Crystal record: KBaAl2O6 (P4/mmm)

This crystal was derived from KBaTi2O6 (Pmm2; itself made from KTiO3 by substitution) by replacing Ti by Al.

The geometry is from LDA (VASP, 520 eV cutoff) under symmetry constraints. Values from the machine-learned potential SevenNet-0 follow a separate relaxation.

Computing times, on virtual CPUs of a shared server
Method | k-points | One run
LDA (VASP) | 8×4×8 | 5.8 min on 1 CPU
SevenNet-0 | n/a | under 1 s on 1 CPU
One run is the wall time to compute the 10-atom cell from scratch, at fixed geometry with those k-points, plus any analysis of its bands, orbitals and charges, which differs between methods.

The density of states is a broadened average over interpolated bands, and can be 20% or more from the value at the Fermi level itself.

data_KBaAl2O6
_symmetry_space_group_name_H-M 'P4/mmm'
_symmetry_Int_Tables_number 123
_cell_length_a 3.811
_cell_length_b 3.811
_cell_length_c 7.689
_cell_angle_alpha 90
_cell_angle_beta 90
_cell_angle_gamma 90
loop_
_atom_site_label
_atom_site_fract_x
_atom_site_fract_y
_atom_site_fract_z
O1 0 0.5 0.2512
O2 0 0 0
O3 0 0 0.5
K1 0.5 0.5 0.5
Al1 0 0 0.2606
Ba1 0.5 0.5 0

At 0 K, SevenNet-0 finds no imaginary vibration in a supercell of 40 atoms.

Method | Formation energy (eV/atom) | Volume per atom (Å³) | Bulk modulus (GPa) | Density of states at E_F (states/eV per atom)
LDA | −2.476 | 11.17 | n/a | 0.99
SevenNet-0 | −2.102 | 12.11 | 124 | n/a

It has no band gap in LDA, and the states at the Fermi level are mainly O p.